Relaxed structures: In4AlP2As3

In In4AlP2As3, a fraction x of the In atoms was replaced by Ga. Every composition used one cell of 10 atoms with 4 of these sites, and the atoms and the lattice relaxed.

In4AlP2As3 (Cm), relaxed in PBEsol (VASP):
{"group": "Cm", "cell": {"a": 21.774, "b": 4.18, "c": 5.911, "beta": 105.72}, "sites": [["Al", "2a", 0.5, 0, 0.2418], ["As", "2a", 0.0939, 0.5, 0.5847], ["As", "2a", 0.3005, 0.5, 0.7925], ["As", "2a", 0.4059, 0, 0.396], ["In", "2a", 0.0967, 0, 0.8542], ["In", "2a", 0.1977, 0.5, 0.4382], ["In", "2a", 0.299, 0, 0.0546], ["In", "2a", 0.4068, 0.5, 0.6635], ["P", "2a", 0.0014, 0, 0.0318], ["P", "2a", 0.1982, 0, 0.1926]]}

In4AlP2As3 (Cm), relaxed in LDA (CP2K):
{"group": "Cm", "cell": {"a": 21.617, "b": 4.15, "c": 5.869, "beta": 105.72}, "sites": [["Al", "2a", 0.5, 0, 0.2421], ["As", "2a", 0.0937, 0.5, 0.5843], ["As", "2a", 0.3004, 0.5, 0.7926], ["As", "2a", 0.4061, 0, 0.396], ["In", "2a", 0.0967, 0, 0.8539], ["In", "2a", 0.1976, 0.5, 0.4384], ["In", "2a", 0.2992, 0, 0.0548], ["In", "2a", 0.4067, 0.5, 0.6633], ["P", "2a", 0.0014, 0, 0.0321], ["P", "2a", 0.1982, 0, 0.1925]]}

In3GaAlP2As3 (Cm), relaxed in PBEsol (VASP):
{"group": "Cm", "cell": {"a": 21.477, "b": 4.119, "c": 5.813, "beta": 105.7}, "sites": [["Al", "2a", 0.0037, 0.5, 0.7609], ["As", "2a", 0.0936, 0.5, 0.5716], ["As", "2a", 0.3003, 0.5, 0.8171], ["As", "2a", 0.4059, 0, 0.4247], ["Ga", "2a", 0.097, 0, 0.3356], ["In", "2a", 0.1937, 0.5, 0.9518], ["In", "2a", 0.296, 0, 0.5422], ["In", "2a", 0.4097, 0.5, 0.1546], ["P", "2a", 0.008, 0, 0.9858], ["P", "2a", 0.192, 0, 0.2056]]}

In3GaAlP2As3 (Cm), relaxed in LDA (CP2K):
{"group": "Cm", "cell": {"a": 21.325, "b": 4.089, "c": 5.773, "beta": 105.7}, "sites": [["Al", "2a", 0.0037, 0.5, 0.7605], ["As", "2a", 0.0935, 0.5, 0.5722], ["As", "2a", 0.3003, 0.5, 0.8168], ["As", "2a", 0.4061, 0, 0.4249], ["Ga", "2a", 0.0969, 0, 0.3362], ["In", "2a", 0.1938, 0.5, 0.9516], ["In", "2a", 0.2962, 0, 0.542], ["In", "2a", 0.4096, 0.5, 0.1543], ["P", "2a", 0.008, 0, 0.9855], ["P", "2a", 0.192, 0, 0.2059]]}

In2Ga2AlP2As3 (Cm), relaxed in r2SCAN (VASP):
{"group": "Cm", "cell": {"a": 21.152, "b": 4.055, "c": 5.776, "beta": 105.71}, "sites": [["Al", "2a", 0.4988, 0, 0.7578], ["As", "2a", 0.0997, 0.5, 0.6261], ["As", "2a", 0.3003, 0.5, 0.8246], ["As", "2a", 0.4068, 0, 0.3922], ["Ga", "2a", 0.2002, 0.5, 0.9603], ["Ga", "2a", 0.4039, 0.5, 0.146], ["In", "2a", 0.0972, 0, 0.3405], ["In", "2a", 0.2997, 0, 0.5421], ["P", "2a", 0.1987, 0, 0.1822], ["P", "2a", 0.4947, 0.5, 0.9784]]}

In2Ga2AlP2As3 (Cm), relaxed in PBEsol (VASP):
{"group": "Cm", "cell": {"a": 21.106, "b": 4.05, "c": 5.759, "beta": 105.7}, "sites": [["Al", "2a", 0.4989, 0, 0.7587], ["As", "2a", 0.1, 0.5, 0.6257], ["As", "2a", 0.3005, 0.5, 0.8241], ["As", "2a", 0.4065, 0, 0.3919], ["Ga", "2a", 0.2004, 0.5, 0.9608], ["Ga", "2a", 0.4039, 0.5, 0.1464], ["In", "2a", 0.0972, 0, 0.3401], ["In", "2a", 0.2994, 0, 0.5413], ["P", "2a", 0.1986, 0, 0.1816], ["P", "2a", 0.4948, 0.5, 0.9795]]}

In2Ga2AlP2As3 (Cm), relaxed in LDA (CP2K):
{"group": "Cm", "cell": {"a": 20.958, "b": 4.021, "c": 5.719, "beta": 105.73}, "sites": [["Al", "2a", 0.4989, 0, 0.7582], ["As", "2a", 0.0998, 0.5, 0.6255], ["As", "2a", 0.3004, 0.5, 0.8241], ["As", "2a", 0.4066, 0, 0.3924], ["Ga", "2a", 0.2003, 0.5, 0.9606], ["Ga", "2a", 0.4039, 0.5, 0.1466], ["In", "2a", 0.0972, 0, 0.3401], ["In", "2a", 0.2995, 0, 0.5417], ["P", "2a", 0.1986, 0, 0.1817], ["P", "2a", 0.4948, 0.5, 0.9789]]}

InGa3AlP2As3 (Cm), relaxed in PBEsol (VASP):
{"group": "Cm", "cell": {"a": 20.76, "b": 4.005, "c": 5.664, "beta": 105.78}, "sites": [["Al", "2a", 0.4974, 0, 0.237], ["As", "2a", 0.0936, 0.5, 0.6012], ["As", "2a", 0.3065, 0.5, 0.8159], ["As", "2a", 0.3998, 0, 0.406], ["Ga", "2a", 0.0972, 0, 0.8532], ["Ga", "2a", 0.2992, 0, 0.0554], ["Ga", "2a", 0.4061, 0.5, 0.6631], ["In", "2a", 0.2004, 0.5, 0.4412], ["P", "2a", 0.0015, 0, 0.0076], ["P", "2a", 0.1983, 0, 0.1694]]}

InGa3AlP2As3 (Cm), relaxed in LDA (CP2K):
{"group": "Cm", "cell": {"a": 20.618, "b": 3.977, "c": 5.624, "beta": 105.77}, "sites": [["Al", "2a", 0.4975, 0, 0.2375], ["As", "2a", 0.0934, 0.5, 0.6008], ["As", "2a", 0.3064, 0.5, 0.8157], ["As", "2a", 0.4001, 0, 0.4057], ["Ga", "2a", 0.0972, 0, 0.8531], ["Ga", "2a", 0.2993, 0, 0.0555], ["Ga", "2a", 0.406, 0.5, 0.6628], ["In", "2a", 0.2003, 0.5, 0.4416], ["P", "2a", 0.0014, 0, 0.0081], ["P", "2a", 0.1984, 0, 0.1694]]}

Ga4AlP2As3 (Cm), relaxed in PBEsol (VASP):
{"group": "Cm", "cell": {"a": 20.479, "b": 3.946, "c": 5.569, "beta": 105.77}, "sites": [["Al", "2a", 0.4999, 0, 0.7612], ["As", "2a", 0.1001, 0.5, 0.6006], ["As", "2a", 0.3001, 0.5, 0.7996], ["As", "2a", 0.3997, 0, 0.4003], ["Ga", "2a", 0.1005, 0, 0.3432], ["Ga", "2a", 0.2003, 0.5, 0.9601], ["Ga", "2a", 0.296, 0, 0.539], ["Ga", "2a", 0.4034, 0.5, 0.1471], ["P", "2a", 0.0016, 0, 0.0019], ["P", "2a", 0.1985, 0, 0.1969]]}

Ga4AlP2As3 (Cm), relaxed in LDA (CP2K):
{"group": "Cm", "cell": {"a": 20.338, "b": 3.918, "c": 5.531, "beta": 105.77}, "sites": [["Al", "2a", 0.4999, 0, 0.7607], ["As", "2a", 0.1, 0.5, 0.6007], ["As", "2a", 0.3001, 0.5, 0.7998], ["As", "2a", 0.3999, 0, 0.4008], ["Ga", "2a", 0.1004, 0, 0.3432], ["Ga", "2a", 0.2003, 0.5, 0.96], ["Ga", "2a", 0.2961, 0, 0.5393], ["Ga", "2a", 0.4034, 0.5, 0.1473], ["P", "2a", 0.0016, 0, 0.001], ["P", "2a", 0.1985, 0, 0.1971]]}
